Relaxed structures: BiTeI

Sheets with different numbers of (0001) layers were taken from layered BiTeI, stacked as in the bulk. Each sheet stands free in vacuum, and its atoms and in-plane lattice relaxed.

BiTeI (P3m1), relaxed in PBE+D3(BJ) (GPAW):
{"group": "P3m1", "cell": {"a": 4.338, "c": 6.819}, "sites": [["Bi", "1b", "1/3", "2/3", 0.9204], ["I", "1c", "2/3", "1/3", 0.2303], ["Te", "1a", 0, 0, 0.6685]]}

A sheet of BiTeI (P3m1), 1 layer, relaxed in PBE+D3(BJ) (GPAW):
3
Lattice="4.333 0 0 -2.1665 3.7525 0 0 0 16.8308" pbc="T T F"
I 2.166 1.251 6.51
Bi 0 0 8.6
Te 0 2.502 10.333

A sheet of BiTeI (P3m1), 2 layers, relaxed in PBE+D3(BJ) (GPAW):
6
Lattice="4.3361 0 0 -2.168 3.7552 0 0 0 23.65" pbc="T T F"
I 2.168 1.252 6.483
Bi 0 0 8.572
Te 0 2.503 10.302
I 2.168 1.252 13.362
Bi 0 0 15.45
Te 0 2.503 17.177

A sheet of BiTeI (P3m1), 3 layers, relaxed in PBE+D3(BJ) (GPAW):
9
Lattice="4.3374 0 0 -2.1687 3.7563 0 0 0 30.4692" pbc="T T F"
I 2.169 1.252 6.466
Bi 0 0 8.554
Te 0 2.504 10.284
I 2.169 1.252 13.334
Bi 0 0 15.422
Te 0 2.504 17.147
I 2.169 1.252 20.198
Bi 0 0 22.286
Te 0 2.504 24.013
